Relaxed structures: Na3InF6

In Na3InF6, every In atom was replaced by Sc, Ga, Y or Tl. Each began in the structure of Na3InF6, and the atoms and the lattice relaxed within its symmetry.

Na3InF6 (Fm-3m), unstable to distortion according to a learned potential, relaxed in r2SCAN (VASP):
{"group": "Fm-3m", "cell": {"a": 8.404}, "sites": [["F", "24e", 0, 0, 0.2449], ["In", "4a", 0, 0, 0], ["Na", "4b", 0, 0, 0.5], ["Na", "8c", 0.25, 0.25, 0.25]]}

Na3InF6 (Fm-3m), unstable to distortion according to a learned potential, relaxed in SCAN (GPAW):
{"group": "Fm-3m", "cell": {"a": 8.377}, "sites": [["F", "24e", 0, 0, 0.2449], ["In", "4a", 0, 0, 0], ["Na", "4b", 0, 0, 0.5], ["Na", "8c", 0.25, 0.25, 0.25]]}

Na3ScF6 (Fm-3m), unstable to distortion according to a learned potential, relaxed in r2SCAN (VASP):
{"group": "Fm-3m", "cell": {"a": 8.285}, "sites": [["F", "24e", 0, 0, 0.2412], ["Na", "4b", 0, 0, 0.5], ["Na", "8c", 0.25, 0.25, 0.25], ["Sc", "4a", 0, 0, 0]]}

Na3ScF6 (Fm-3m), unstable to distortion according to a learned potential, relaxed in SCAN (GPAW):
{"group": "Fm-3m", "cell": {"a": 8.256}, "sites": [["F", "24e", 0, 0, 0.2407], ["Na", "4b", 0, 0, 0.5], ["Na", "8c", 0.25, 0.25, 0.25], ["Sc", "4a", 0, 0, 0]]}

Na3GaF6 (Fm-3m), unstable to distortion according to a learned potential, relaxed in r2SCAN (VASP):
{"group": "Fm-3m", "cell": {"a": 8.026}, "sites": [["F", "24e", 0, 0, 0.2346], ["Ga", "4a", 0, 0, 0], ["Na", "4b", 0, 0, 0.5], ["Na", "8c", 0.25, 0.25, 0.25]]}

Na3GaF6 (Fm-3m), unstable to distortion according to a learned potential, relaxed in PBEsol (GPAW):
{"group": "Fm-3m", "cell": {"a": 8.135}, "sites": [["F", "24e", 0, 0, 0.2348], ["Ga", "4a", 0, 0, 0], ["Na", "4b", 0, 0, 0.5], ["Na", "8c", 0.25, 0.25, 0.25]]}

Na3GaF6 (Fm-3m), unstable to distortion according to a learned potential, relaxed in SCAN (GPAW):
{"group": "Fm-3m", "cell": {"a": 8.039}, "sites": [["F", "24e", 0, 0, 0.2353], ["Ga", "4a", 0, 0, 0], ["Na", "4b", 0, 0, 0.5], ["Na", "8c", 0.25, 0.25, 0.25]]}

Na3YF6 (Fm-3m), unstable to distortion according to a learned potential, relaxed in r2SCAN (VASP):
{"group": "Fm-3m", "cell": {"a": 8.596}, "sites": [["F", "24e", 0, 0, 0.2487], ["Na", "4b", 0, 0, 0.5], ["Na", "8c", 0.25, 0.25, 0.25], ["Y", "4a", 0, 0, 0]]}

Na3YF6 (Fm-3m), unstable to distortion according to a learned potential, relaxed in PBEsol (GPAW):
{"group": "Fm-3m", "cell": {"a": 8.633}, "sites": [["F", "24e", 0, 0, 0.2465], ["Na", "4b", 0, 0, 0.5], ["Na", "8c", 0.25, 0.25, 0.25], ["Y", "4a", 0, 0, 0]]}

Na3YF6 (Fm-3m), unstable to distortion according to a learned potential, relaxed in SCAN (GPAW):
{"group": "Fm-3m", "cell": {"a": 8.584}, "sites": [["F", "24e", 0, 0, 0.2481], ["Na", "4b", 0, 0, 0.5], ["Na", "8c", 0.25, 0.25, 0.25], ["Y", "4a", 0, 0, 0]]}

Na3TlF6 (Fm-3m), unstable to distortion according to a learned potential, relaxed in r2SCAN (VASP):
{"group": "Fm-3m", "cell": {"a": 8.573}, "sites": [["F", "24e", 0, 0, 0.2499], ["Na", "4b", 0, 0, 0.5], ["Na", "8c", 0.25, 0.25, 0.25], ["Tl", "4a", 0, 0, 0]]}

Na3TlF6 (Fm-3m), unstable to distortion according to a learned potential, relaxed in PBEsol (GPAW):
{"group": "Fm-3m", "cell": {"a": 8.626}, "sites": [["F", "24e", 0, 0, 0.2481], ["Na", "4b", 0, 0, 0.5], ["Na", "8c", 0.25, 0.25, 0.25], ["Tl", "4a", 0, 0, 0]]}

Na3TlF6 (Fm-3m), unstable to distortion according to a learned potential, relaxed in SCAN (GPAW):
{"group": "Fm-3m", "cell": {"a": 8.561}, "sites": [["F", "24e", 0, 0, 0.2489], ["Na", "4b", 0, 0, 0.5], ["Na", "8c", 0.25, 0.25, 0.25], ["Tl", "4a", 0, 0, 0]]}

Na3GaF6 (Fm-3m), held on the lattice of Na3InF6, relaxed in r2SCAN (VASP):
{"group": "Fm-3m", "cell": {"a": 8.404}, "sites": [["F", "24e", 0, 0, 0.2281], ["Ga", "4a", 0, 0, 0], ["Na", "4b", 0, 0, 0.5], ["Na", "8c", 0.25, 0.25, 0.25]]}

Na3GaF6 (Fm-3m), held on the lattice of Na3InF6, relaxed in PBEsol (GPAW):
{"group": "Fm-3m", "cell": {"a": 8.456}, "sites": [["F", "24e", 0, 0, 0.2289], ["Ga", "4a", 0, 0, 0], ["Na", "4b", 0, 0, 0.5], ["Na", "8c", 0.25, 0.25, 0.25]]}

Na3GaF6 (Fm-3m), held on the lattice of Na3InF6, relaxed in SCAN (GPAW):
{"group": "Fm-3m", "cell": {"a": 8.377}, "sites": [["F", "24e", 0, 0, 0.2286], ["Ga", "4a", 0, 0, 0], ["Na", "4b", 0, 0, 0.5], ["Na", "8c", 0.25, 0.25, 0.25]]}
